Computed properties of ZnBi2O4 (C2/m)

This crystal was modelled from CdBi2O4 (C2/m) by replacing Cd by Zn.

Method
HSE06: hybrid DFT (our DFT code), gave the structure
r2SCAN: meta-GGA DFT (our DFT code), relaxed for itself
MACE-MPA-0: machine-learned potential, relaxed for itself
r2SCAN+rVV10: meta-GGA DFT (our DFT code), relaxed for itself

Computing times, on virtual CPUs of a shared AMD EPYC server
Method | k-points | One run
HSE06 (our DFT code) | 8×8×8 | 57 s on 6 CPUs
r2SCAN (our DFT code) | 8×8×8 | 82 s on 1 CPU
r2SCAN+rVV10 (our DFT code) | 8×8×8 | 45 s on 1 CPU
HISS (our DFT code) | 5×5×5 | 51 s on 2 CPUs
HSE06+BSE (VASP) | 8×8×8 | not given
MACE-MPA-0 | n/a | under 1 s on 1 CPU
One run is the wall time to compute the 7-atom cell from scratch, at fixed geometry with those k-points, plus any analysis of its bands, orbitals and charges, which differs between methods. Semilocal runs correct the energies, forces and stresses of HISS (our DFT code) for a coarse k-mesh, and a single run's time leaves them out. The time of a method with +BSE in its name includes its semilocal bands and screening, but not the run whose gap it borrows.

A machine-learned potential finds that this structure, once disturbed, distorts and gains at least 100 meV per atom. In a related crystal, the harmonic-mean electron mass still moved on a denser k-mesh. Spin-orbit coupling is left out of the properties listed below, though the crystal holds Bi.

Properties
Property | HSE06 | r2SCAN | MACE-MPA-0 | r2SCAN+rVV10
Band gap (eV) | 2.90 | 2.01 | n/a | 1.92
Formation energy (eV/atom) | −1.051 | −1.209 | −1.280 | −1.266
Volume per atom (Å³) | 16.16 | 15.34 | 16.69 | 14.52
Harmonic-mean electron mass (m_e) | 0.597 | 0.732 | n/a | 0.814
Harmonic-mean hole mass (m_e) | n/a | 1.15 | n/a | 0.97
Highest TO phonon at Γ (cm⁻¹) | n/a | n/a | 649 | n/a

In HSE06 the gap is indirect. Excitons were added by the Bethe-Salpeter equation (HSE06+BSE, in VASP), on r2SCAN bands moved rigidly to the gap of HSE06. In tests, such excitons' binding energies lay 10 to 90% above those of published calculations. The ions are held still. In a polar crystal their screening weakens the real binding, at times severalfold if it is well under 1 eV. The equation's k-mesh and limited bands can put its refractive index 5% off, or 10% near the absorption edge. HSE06's gap is often 1 to 3 eV too narrow in a wide-gap crystal, and about 1 eV in a thin film, which puts the excitons too low by as much, and an index up to 15% too high. In HSE06+BSE, the lowest direct exciton's binding energy is 0.35 eV and the mean refractive index at 589 nm is 2.49. The binding energy counts from the smallest direct gap, and that exciton is dark or weak.

Stability
At 0 K, PBEsol in our DFT code finds it unstable against strain.

Structure
{"space_group": "C2/m (No. 12)", "abc_angstrom": [11.348, 3.456, 6.474], "angles": [90, 116.99, 90], "sites": [["O", "4i", 0.8603, 0, 0.0666], ["O", "4i", 0.6796, 0, 0.3019], ["Zn", "2a", 0, 0, 0], ["Bi", "4i", 0.2983, 0, 0.2863]]}

Bi has 6 O at 2.17 to 2.56 Å.